Relaxed structures: RbLiRhF6

In RbLiRhF6, every Rh atom was replaced by Ir or Pt. Each began in the structure of RbLiRhF6, and the atoms and the lattice relaxed within its symmetry.

RbLiRhF6 (P312), spin-polarized, relaxed in PBEsol (our DFT code):
{"group": "P312", "cell": {"a": 5.253, "c": 6.118}, "sites": [["F", "6l", 0.3761, 0.0201, 0.6755], ["Li", "1d", "1/3", "2/3", 0.5], ["Rb", "1a", 0, 0, 0], ["Rh", "1f", "2/3", "1/3", 0.5]]}

RbLiRhF6 (P312), spin-polarized, relaxed in LDA (GPAW):
{"group": "P312", "cell": {"a": 5.105, "c": 5.986}, "sites": [["F", "6l", 0.3696, 0.015, 0.6779], ["Li", "1d", "1/3", "2/3", 0.5], ["Rb", "1a", 0, 0, 0], ["Rh", "1f", "2/3", "1/3", 0.5]]}

RbLiRhF6 (P312), spin-polarized, relaxed in AM05 (SIESTA):
{"group": "P312", "cell": {"a": 5.341, "c": 6.171}, "sites": [["F", "6l", 0.3797, 0.0247, 0.6753], ["Li", "1d", "1/3", "2/3", 0.5], ["Rb", "1a", 0, 0, 0], ["Rh", "1f", "2/3", "1/3", 0.5]]}

RbLiIrF6 (P312), spin-polarized, relaxed in r2SCAN (our DFT code):
{"group": "P312", "cell": {"a": 5.256, "c": 6.194}, "sites": [["F", "6l", 0.3698, 0.0137, 0.6735], ["Ir", "1f", "2/3", "1/3", 0.5], ["Li", "1d", "1/3", "2/3", 0.5], ["Rb", "1a", 0, 0, 0]]}

RbLiPtF6 (P312), relaxed in LDA (GPAW):
{"group": "P312", "cell": {"a": 5.13, "c": 5.999}, "sites": [["F", "6l", 0.3667, 0.0145, 0.6776], ["Li", "1d", "1/3", "2/3", 0.5], ["Pt", "1f", "2/3", "1/3", 0.5], ["Rb", "1a", 0, 0, 0]]}

RbLiPtF6 (P312), relaxed in r2SCANh (our DFT code):
{"group": "P312", "cell": {"a": 5.236, "c": 6.204}, "sites": [["F", "6l", 0.3695, 0.0161, 0.6735], ["Li", "1d", "1/3", "2/3", 0.5], ["Pt", "1f", "2/3", "1/3", 0.5], ["Rb", "1a", 0, 0, 0]]}

RbLiPtF6 (P312), relaxed in AM05 (SIESTA):
{"group": "P312", "cell": {"a": 5.381, "c": 6.19}, "sites": [["F", "6l", 0.3757, 0.0231, 0.6757], ["Li", "1d", "1/3", "2/3", 0.5], ["Pt", "1f", "2/3", "1/3", 0.5], ["Rb", "1a", 0, 0, 0]]}
